Relaxed structures from a DFT study of Sn on C's site in C (Fd-3m); neutral

They can include metastable forms, forms that only their symmetry keeps from distorting, and reference structures, such as a clean host or a free molecule. Many lattices were held, and may come from another functional.

A supercell with the defect (63 C and 1 Sn atoms), relaxed in r2SCAN:
64
Lattice="0 0 7.1222 0 -7.1222 0 7.1222 0 0" pbc="T T T"
Sn 0.445 -6.677 0.445
C 4.006 -6.677 0.445
C 2.276 -4.846 0.419
C 0.445 -3.116 0.445
C 4.006 -3.116 0.445
C 5.737 -1.386 0.419
C 5.737 -4.846 0.471
C 2.276 -1.386 0.471
C 3.124 -5.788 1.334
C 1.335 -3.999 1.334
C 4.867 -3.976 1.33
C 3.146 -2.256 1.33
C 6.678 -2.233 1.334
C 4.889 -0.444 1.334
C 6.487 -5.597 1.525
C 1.526 -0.635 1.525
C 3.998 -4.893 2.229
C 2.229 -3.124 2.229
C 5.784 -3.108 2.229
C 4.015 -1.339 2.229
C 2.276 -6.703 2.276
C 5.737 -6.651 2.276
C 0.419 -4.846 2.276
C 0.471 -1.386 2.276
C 1.335 -5.788 3.123
C 4.867 -5.792 3.146
C 3.114 -4.009 3.113
C 6.682 -3.976 3.146
C 1.33 -2.256 3.146
C 4.899 -2.223 3.113
C 3.146 -0.44 3.146
C 6.678 -0.444 3.123
C 0.445 -6.677 4.006
C 4.006 -6.677 4.006
C 2.229 -4.893 3.998
C 5.784 -4.893 4.014
C 0.445 -3.116 4.006
C 4.006 -3.116 4.006
C 2.229 -1.339 4.014
C 5.784 -1.339 3.998
C 3.146 -5.792 4.866
C 6.678 -5.788 4.889
C 1.33 -3.976 4.866
C 4.899 -4.009 4.899
C 6.682 -2.256 4.866
C 3.114 -2.223 4.899
C 1.335 -0.444 4.889
C 4.867 -0.44 4.866
C 2.276 -6.651 5.736
C 5.737 -6.703 5.736
C 0.471 -4.846 5.736
C 0.419 -1.386 5.736
C 4.015 -4.893 5.783
C 2.229 -3.108 5.783
C 5.784 -3.124 5.783
C 3.998 -1.339 5.783
C 1.526 -5.597 6.487
C 6.487 -0.635 6.487
C 4.889 -5.788 6.678
C 3.146 -3.976 6.682
C 6.678 -3.999 6.678
C 4.867 -2.256 6.682
C 1.335 -2.233 6.678
C 3.124 -0.444 6.678

A supercell with the defect (215 C and 1 Sn atoms), relaxed in r2SCAN:
216
Lattice="0 0 10.6834 0 -10.6834 0 10.6834 0 0" pbc="T T T"
Sn 0.445 -10.238 0.446
C 4.017 -10.238 0.445
C 7.557 -10.238 0.445
C 5.787 -8.454 0.445
C 2.285 -8.398 0.418
C 0.445 -6.666 0.445
C 4.029 -6.654 0.442
C 7.545 -6.654 0.448
C 2.229 -4.897 0.445
C 5.787 -4.897 0.445
C 9.344 -4.897 0.445
C 0.445 -3.127 0.445
C 4.029 -3.139 0.448
C 7.545 -3.139 0.442
C 9.289 -1.395 0.418
C 5.787 -1.339 0.445
C 9.289 -8.398 0.473
C 2.285 -1.395 0.472
C 3.133 -9.348 1.335
C 6.67 -9.344 1.339
C 1.335 -7.551 1.335
C 4.901 -7.561 1.336
C 8.413 -7.522 1.336
C 3.122 -5.782 1.336
C 6.667 -5.777 1.336
C 10.235 -5.78 1.339
C 1.339 -4.013 1.339
C 4.907 -4.016 1.336
C 8.451 -4.011 1.336
C 3.161 -2.271 1.336
C 6.672 -2.232 1.336
C 10.239 -2.242 1.335
C 4.903 -0.448 1.339
C 8.441 -0.445 1.335
C 10.042 -9.151 1.532
C 1.531 -0.641 1.531
C 5.787 -10.238 2.229
C 4.011 -8.456 2.227
C 7.548 -8.448 2.235
C 2.228 -6.672 2.227
C 5.785 -6.673 2.229
C 9.338 -6.658 2.235
C 0.445 -4.897 2.229
C 4.011 -4.899 2.229
C 7.563 -4.894 2.229
C 2.236 -3.136 2.235
C 5.789 -3.12 2.229
C 9.346 -3.121 2.227
C 4.026 -1.345 2.235
C 7.563 -1.337 2.227
C 2.285 -10.266 2.285
C 9.289 -10.211 2.285
C 0.418 -8.398 2.285
C 0.473 -1.395 2.285
C 1.335 -9.348 3.133
C 4.901 -9.347 3.122
C 3.116 -7.567 3.116
C 6.669 -7.561 3.122
C 1.336 -5.782 3.122
C 4.896 -5.787 3.118
C 8.452 -5.778 3.122
C 3.122 -4.014 3.122
C 6.677 -4.006 3.118
C 10.237 -4.011 3.122
C 4.905 -2.231 3.122
C 8.458 -2.226 3.116
C 6.672 -0.446 3.122
C 10.239 -0.445 3.133
C 8.413 -9.347 3.161
C 10.237 -7.522 3.161
C 1.336 -2.271 3.161
C 3.161 -0.446 3.161
C 0.445 -10.238 4.017
C 4.029 -10.241 4.029
C 7.545 -10.235 4.029
C 2.228 -8.456 4.011
C 5.785 -8.454 4.011
C 9.338 -8.448 4.026
C 0.442 -6.654 4.029
C 4.007 -6.677 4.007
C 7.564 -6.674 4.01
C 2.229 -4.899 4.01
C 5.787 -4.897 4.008
C 9.345 -4.894 4.011
C 0.448 -3.139 4.029
C 4.01 -3.119 4.01
C 7.567 -3.116 4.007
C 2.236 -1.345 4.026
C 5.789 -1.339 4.01
C 9.346 -1.337 4.011
C 3.122 -9.347 4.901
C 6.667 -9.347 4.907
C 10.235 -9.344 4.903
C 1.336 -7.561 4.901
C 4.896 -7.565 4.896
C 8.452 -7.561 4.905
C 3.118 -5.787 4.896
C 6.676 -5.785 4.898
C 10.238 -5.777 4.907
C 1.336 -4.016 4.907
C 4.898 -4.008 4.898
C 8.456 -4.006 4.896
C 3.122 -2.231 4.905
C 6.677 -2.228 4.896
C 10.237 -2.232 4.901
C 1.339 -0.448 4.903
C 4.907 -0.445 4.907
C 8.451 -0.446 4.901
C 2.229 -10.238 5.787
C 5.787 -10.238 5.787
C 9.344 -10.238 5.787
C 0.445 -8.454 5.787
C 4.011 -8.454 5.784
C 7.563 -8.454 5.789
C 2.229 -6.673 5.784
C 5.787 -6.676 5.787
C 9.345 -6.673 5.789
C 0.445 -4.897 5.787
C 4.008 -4.897 5.787
C 7.566 -4.897 5.787
C 2.229 -3.12 5.789
C 5.787 -3.118 5.787
C 9.345 -3.12 5.784
C 0.445 -1.339 5.787
C 4.011 -1.339 5.789
C 7.563 -1.339 5.784
C 1.339 -9.344 6.671
C 4.907 -9.347 6.667
C 8.451 -9.347 6.673
C 3.122 -7.561 6.669
C 6.677 -7.565 6.678
C 10.237 -7.561 6.673
C 1.336 -5.777 6.667
C 4.898 -5.785 6.676
C 8.456 -5.787 6.678
C 3.118 -4.006 6.678
C 6.676 -4.008 6.676
C 10.238 -4.016 6.667
C 1.336 -2.232 6.673
C 4.896 -2.228 6.678
C 8.452 -2.231 6.669
C 3.122 -0.446 6.673
C 6.667 -0.445 6.667
C 10.235 -0.448 6.671
C 4.029 -10.235 7.544
C 7.545 -10.241 7.544
C 2.236 -8.448 7.548
C 0.448 -6.654 7.544
C 0.442 -3.139 7.544
C 9.338 -1.345 7.548
C 0.445 -10.238 7.557
C 5.789 -8.454 7.563
C 9.346 -8.456 7.562
C 4.01 -6.674 7.564
C 7.567 -6.677 7.567
C 2.229 -4.894 7.563
C 5.787 -4.897 7.566
C 9.345 -4.899 7.563
C 4.007 -3.116 7.567
C 7.564 -3.119 7.564
C 2.228 -1.337 7.562
C 5.784 -1.339 7.563
C 3.161 -9.347 8.413
C 10.239 -9.348 8.441
C 1.336 -7.522 8.413
C 10.237 -2.271 8.413
C 1.335 -0.445 8.441
C 8.413 -0.446 8.413
C 6.672 -9.347 8.452
C 4.905 -7.561 8.452
C 8.458 -7.567 8.458
C 3.122 -5.778 8.452
C 6.677 -5.787 8.456
C 10.237 -5.782 8.452
C 1.336 -4.011 8.452
C 4.896 -4.006 8.456
C 8.452 -4.014 8.452
C 3.116 -2.226 8.458
C 6.669 -2.231 8.452
C 4.901 -0.446 8.452
C 9.289 -10.266 9.288
C 2.285 -10.211 9.289
C 5.787 -10.238 9.344
C 7.563 -8.456 9.346
C 0.473 -8.398 9.288
C 4.026 -8.448 9.338
C 2.236 -6.658 9.338
C 5.789 -6.673 9.344
C 9.346 -6.672 9.346
C 0.445 -4.897 9.344
C 4.011 -4.894 9.344
C 7.563 -4.899 9.344
C 2.228 -3.121 9.346
C 5.784 -3.12 9.344
C 9.338 -3.136 9.338
C 0.418 -1.395 9.289
C 4.011 -1.337 9.346
C 7.548 -1.345 9.338
C 1.531 -9.152 10.042
C 10.043 -0.641 10.042
C 4.903 -9.344 10.235
C 8.441 -9.348 10.239
C 6.672 -7.561 10.238
C 10.239 -7.551 10.239
C 3.161 -7.522 10.238
C 1.339 -5.78 10.235
C 4.907 -5.777 10.238
C 8.451 -5.782 10.238
C 3.122 -4.011 10.238
C 6.667 -4.016 10.238
C 10.235 -4.013 10.235
C 8.413 -2.271 10.238
C 1.335 -2.242 10.239
C 4.901 -2.232 10.238
C 3.133 -0.445 10.239
C 6.671 -0.448 10.235

A supercell with the defect (63 C and 1 Sn atoms), relaxed in HSE06 with r2SCAN's correction to the forces for the k-mesh:
64
Lattice="0 0 7.0868 0 -7.0868 0 7.0868 0 0" pbc="T T T"
Sn 0.444 -6.645 0.442
C 3.987 -6.645 0.442
C 2.266 -4.822 0.418
C 0.444 -3.101 0.442
C 3.987 -3.101 0.442
C 5.708 -1.38 0.418
C 5.708 -4.822 0.466
C 2.266 -1.38 0.466
C 3.107 -5.758 1.329
C 1.327 -3.979 1.329
C 4.841 -3.955 1.325
C 3.13 -2.244 1.325
C 6.644 -2.221 1.329
C 4.864 -0.441 1.329
C 6.452 -5.567 1.52
C 1.519 -0.633 1.52
C 3.98 -4.87 2.217
C 2.219 -3.109 2.217
C 5.755 -3.094 2.217
C 3.995 -1.333 2.217
C 2.266 -6.669 2.264
C 5.708 -6.621 2.264
C 0.42 -4.822 2.264
C 0.468 -1.38 2.264
C 1.327 -5.758 3.108
C 4.841 -5.762 3.131
C 3.098 -3.988 3.099
C 6.647 -3.955 3.131
C 1.324 -2.244 3.131
C 4.873 -2.212 3.099
C 3.13 -0.438 3.131
C 6.644 -0.441 3.108
C 0.444 -6.645 3.985
C 3.987 -6.645 3.986
C 2.219 -4.87 3.978
C 5.755 -4.87 3.993
C 0.444 -3.101 3.986
C 3.987 -3.101 3.985
C 2.219 -1.333 3.993
C 5.755 -1.333 3.978
C 3.13 -5.761 4.843
C 1.324 -3.955 4.843
C 6.647 -2.244 4.843
C 4.841 -0.438 4.843
C 6.644 -5.758 4.866
C 4.873 -3.988 4.875
C 3.098 -2.212 4.875
C 1.327 -0.441 4.866
C 5.708 -6.669 5.707
C 2.266 -6.621 5.707
C 0.468 -4.822 5.707
C 0.42 -1.38 5.707
C 3.995 -4.87 5.754
C 2.219 -3.094 5.754
C 5.755 -3.109 5.754
C 3.98 -1.333 5.754
C 1.518 -5.567 6.454
C 6.452 -0.633 6.454
C 4.864 -5.758 6.645
C 3.13 -3.955 6.649
C 6.644 -3.979 6.645
C 1.327 -2.221 6.645
C 4.841 -2.244 6.649
C 3.107 -0.441 6.645

A supercell with the defect (63 C and 1 Sn atoms), relaxed in PBEsol with r2SCAN's correction to the forces for the k-mesh:
64
Lattice="0 0 7.1099 0 -7.1099 0 7.1099 0 0" pbc="T T T"
Sn 0.445 -6.666 0.444
C 4 -6.666 0.443
C 2.273 -4.838 0.42
C 0.445 -3.111 0.443
C 4 -3.111 0.444
C 5.727 -1.385 0.42
C 5.727 -4.838 0.467
C 2.273 -1.385 0.467
C 3.117 -5.777 1.333
C 1.332 -3.992 1.333
C 4.857 -3.968 1.33
C 3.14 -2.251 1.33
C 6.665 -2.228 1.333
C 4.88 -0.443 1.333
C 6.472 -5.583 1.527
C 1.525 -0.636 1.526
C 3.993 -4.885 2.224
C 2.226 -3.119 2.224
C 5.774 -3.104 2.224
C 4.008 -1.337 2.224
C 2.273 -6.69 2.272
C 5.727 -6.643 2.272
C 0.422 -4.838 2.272
C 0.469 -1.385 2.272
C 1.332 -5.777 3.118
C 4.857 -5.78 3.142
C 3.108 -4 3.11
C 6.669 -3.968 3.142
C 1.328 -2.251 3.142
C 4.889 -2.219 3.11
C 3.14 -0.439 3.142
C 6.665 -0.443 3.118
C 0.445 -6.666 3.998
C 4 -6.666 3.999
C 2.226 -4.885 3.991
C 5.774 -4.885 4.006
C 0.445 -3.111 3.999
C 4 -3.111 3.998
C 2.226 -1.337 4.006
C 5.774 -1.337 3.991
C 3.14 -5.78 4.859
C 6.665 -5.777 4.882
C 1.328 -3.968 4.859
C 4.889 -4 4.891
C 6.669 -2.251 4.859
C 3.108 -2.219 4.891
C 1.332 -0.443 4.882
C 4.857 -0.439 4.859
C 5.727 -6.69 5.725
C 2.273 -6.643 5.725
C 0.469 -4.838 5.725
C 0.422 -1.385 5.725
C 4.008 -4.885 5.773
C 2.226 -3.104 5.773
C 5.774 -3.119 5.773
C 3.993 -1.337 5.773
C 1.525 -5.584 6.474
C 6.472 -0.636 6.474
C 4.88 -5.777 6.667
C 3.14 -3.968 6.671
C 6.665 -3.992 6.667
C 4.857 -2.251 6.671
C 1.332 -2.228 6.667
C 3.117 -0.443 6.667
